Trigonal Fe2CoNi from first principles

The starting structure is that of Ni (Fm-3m), with 1/2 of the Ni replaced by Fe and 1/4 of the Ni replaced by Co in one ordered arrangement.

Structure relaxed by PBEsol in the program VASP. Also run on that structure: LAK (VASP) and PBE (Quantum ESPRESSO). Relaxed separately: the machine-learned potential PET-OMat-S.

Computing times, on virtual CPUs of a shared server
Method | k-points | One run
PBEsol (VASP) | 17×17×17 | not given
PBE (Quantum ESPRESSO) | 17×17×17 | 6.1 min on 8 CPUs
LAK (VASP) | 17×17×17 | not given
PET-OMat-S | n/a | under 1 s on 1 CPU
One run is the wall time to compute the 4-atom cell from scratch, at fixed geometry with those k-points, plus any analysis of its bands, orbitals and charges, which differs between methods.

The density of states is a broadened average over interpolated bands, and can be 20% or more from the value at the Fermi level itself. The Fermi velocity is from interpolated bands, which at times puts it 10 to 20% too low. Bulk Fe2CoNi was computed with parallel spins. At its relaxed geometry under PBEsol, the lower of two antiparallel starts ends within 15 meV per magnetic atom, so the true order is left open.

{"space_group": "R-3m (No. 166, hexagonal axes)", "abc_angstrom": [2.475, 2.475, 24.296], "angles": [90, 90, 120], "sites": [["Fe", "6c", 0, 0, 0.2499], ["Co", "3b", 0, 0, 0.5], ["Ni", "3a", 0, 0, 0]]}

Property | Method and value
Formation energy (eV/atom) | PBEsol gives 0.053, PET-OMat-S gives 0.023
Spin moment per atom (μB) | PBEsol gives 1.73, LAK gives 2.03, PBE gives 1.78
Volume per atom (Å³) | PBEsol gives 10.74, PET-OMat-S gives 11.24
Bulk modulus (GPa) | PET-OMat-S gives 166
Density of states at E_F (states/eV per atom) | PBEsol gives 1.31, LAK gives 0.81, PBE gives 1.18
Mean Fermi velocity (10⁵ m/s) | PBEsol gives 2.3, LAK gives 3.5, PBE gives 2.5

It has no band gap in PBEsol, and the states at the Fermi level are mainly Fe d, Co d and Ni d.

At 0 K, PET-OMat-S finds no imaginary vibration in a supercell of 64 atoms. In PBEsol it is unstable against its elements.